Relaxed structures: Mg3ZnO4

A uniaxial stress strained Mg3ZnO4 along [100]. Positive strain is tensile. Indices refer to the conventional cell of the ordered crystal (Imm2). On the hexagonal axes of the simpler crystal in which Mg and Zn aren't told apart, [100] is of the type <11-20>. The atoms and the rest of the lattice relaxed, so that the only stress is the imposed one.

Mg3ZnO4 (Imm2), relaxed in PBE (VASP):
{"group": "Imm2", "cell": {"a": 3.514, "b": 8.592, "c": 6.071}, "sites": [["Mg", "2a", 0, 0, 0.6694], ["Mg", "4d", 0, 0.2492, 0.3332], ["O", "2a", 0, 0, 0.3344], ["O", "2b", 0, 0.5, 0.3319], ["O", "4d", 0, 0.2439, 0.667], ["Zn", "2b", 0, 0.5, 0.664]]}

Mg3ZnO4 (Imm2), relaxed in PBEsol (SIESTA):
{"group": "Imm2", "cell": {"a": 3.505, "b": 8.52, "c": 6.049}, "sites": [["Mg", "2a", 0, 0, 0.6696], ["Mg", "4d", 0, 0.2488, 0.333], ["O", "2a", 0, 0, 0.3326], ["O", "2b", 0, 0.5, 0.3337], ["O", "4d", 0, 0.2456, 0.667], ["Zn", "2b", 0, 0.5, 0.6641]]}

Mg3ZnO4 (Imm2), -2% uniaxial strain along [100], relaxed in PBE (VASP):
{"group": "Imm2", "cell": {"a": 3.444, "b": 8.624, "c": 6.138}, "sites": [["Mg", "2a", 0, 0, 0.6675], ["Mg", "4d", 0, 0.2492, 0.3351], ["O", "2a", 0, 0, 0.3368], ["O", "2b", 0, 0.5, 0.3351], ["O", "4d", 0, 0.2434, 0.6643], ["Zn", "2b", 0, 0.5, 0.6618]]}

Mg3ZnO4 (Imm2), -2% uniaxial strain along [100], relaxed in PBEsol (SIESTA):
{"group": "Imm2", "cell": {"a": 3.434, "b": 8.538, "c": 6.13}, "sites": [["Mg", "2a", 0, 0, 0.6673], ["Mg", "4d", 0, 0.2488, 0.3353], ["O", "2a", 0, 0, 0.3353], ["O", "2b", 0, 0.5, 0.3369], ["O", "4d", 0, 0.2452, 0.6641], ["Zn", "2b", 0, 0.5, 0.6617]]}

Mg3ZnO4 (Imm2), -1% uniaxial strain along [100], relaxed in PBE (VASP):
{"group": "Imm2", "cell": {"a": 3.479, "b": 8.608, "c": 6.105}, "sites": [["Mg", "2a", 0, 0, 0.6684], ["Mg", "4d", 0, 0.2492, 0.3342], ["O", "2a", 0, 0, 0.3356], ["O", "2b", 0, 0.5, 0.3335], ["O", "4d", 0, 0.2436, 0.6656], ["Zn", "2b", 0, 0.5, 0.6629]]}

Mg3ZnO4 (Imm2), -1% uniaxial strain along [100], relaxed in PBEsol (SIESTA):
{"group": "Imm2", "cell": {"a": 3.469, "b": 8.53, "c": 6.09}, "sites": [["Mg", "2a", 0, 0, 0.6684], ["Mg", "4d", 0, 0.2488, 0.3342], ["O", "2a", 0, 0, 0.3339], ["O", "2b", 0, 0.5, 0.3354], ["O", "4d", 0, 0.2454, 0.6655], ["Zn", "2b", 0, 0.5, 0.6628]]}

Mg3ZnO4 (Imm2), +1% uniaxial strain along [100], relaxed in PBE (VASP):
{"group": "Imm2", "cell": {"a": 3.55, "b": 8.574, "c": 6.036}, "sites": [["Mg", "2a", 0, 0, 0.6704], ["Mg", "4d", 0, 0.2492, 0.3322], ["O", "2a", 0, 0, 0.3331], ["O", "2b", 0, 0.5, 0.3302], ["O", "4d", 0, 0.2442, 0.6684], ["Zn", "2b", 0, 0.5, 0.6652]]}

Mg3ZnO4 (Imm2), +1% uniaxial strain along [100], relaxed in PBEsol (SIESTA):
{"group": "Imm2", "cell": {"a": 3.539, "b": 8.509, "c": 6.008}, "sites": [["Mg", "2a", 0, 0, 0.6708], ["Mg", "4d", 0, 0.2488, 0.3319], ["O", "2a", 0, 0, 0.3312], ["O", "2b", 0, 0.5, 0.332], ["O", "4d", 0, 0.2458, 0.6686], ["Zn", "2b", 0, 0.5, 0.6652]]}

Mg3ZnO4 (Imm2), +2% uniaxial strain along [100], relaxed in PBE (VASP):
{"group": "Imm2", "cell": {"a": 3.585, "b": 8.556, "c": 6.001}, "sites": [["Mg", "2a", 0, 0, 0.6714], ["Mg", "4d", 0, 0.2492, 0.3311], ["O", "2a", 0, 0, 0.3318], ["O", "2b", 0, 0.5, 0.3284], ["O", "4d", 0, 0.2445, 0.6699], ["Zn", "2b", 0, 0.5, 0.6664]]}

Mg3ZnO4 (Imm2), +2% uniaxial strain along [100], relaxed in PBEsol (SIESTA):
{"group": "Imm2", "cell": {"a": 3.574, "b": 8.497, "c": 5.966}, "sites": [["Mg", "2a", 0, 0, 0.672], ["Mg", "4d", 0, 0.2488, 0.3306], ["O", "2a", 0, 0, 0.3298], ["O", "2b", 0, 0.5, 0.3301], ["O", "4d", 0, 0.246, 0.6701], ["Zn", "2b", 0, 0.5, 0.6665]]}

Mg3ZnO4 (Imm2), +2% uniaxial strain along [100], other dimensions held, relaxed in PBE (VASP):
{"group": "Imm2", "cell": {"a": 3.585, "b": 8.591, "c": 6.071}, "sites": [["Mg", "2a", 0, 0, 0.6707], ["Mg", "4d", 0, 0.2492, 0.3319], ["O", "2a", 0, 0, 0.3328], ["O", "2b", 0, 0.5, 0.3298], ["O", "4d", 0, 0.2445, 0.6687], ["Zn", "2b", 0, 0.5, 0.6654]]}

Mg3ZnO4 (Imm2), +2% uniaxial strain along [100], other dimensions held, relaxed in PBEsol (SIESTA):
{"group": "Imm2", "cell": {"a": 3.574, "b": 8.52, "c": 6.05}, "sites": [["Mg", "2a", 0, 0, 0.6709], ["Mg", "4d", 0, 0.2488, 0.3317], ["O", "2a", 0, 0, 0.3309], ["O", "2b", 0, 0.5, 0.3317], ["O", "4d", 0, 0.2461, 0.6687], ["Zn", "2b", 0, 0.5, 0.6656]]}
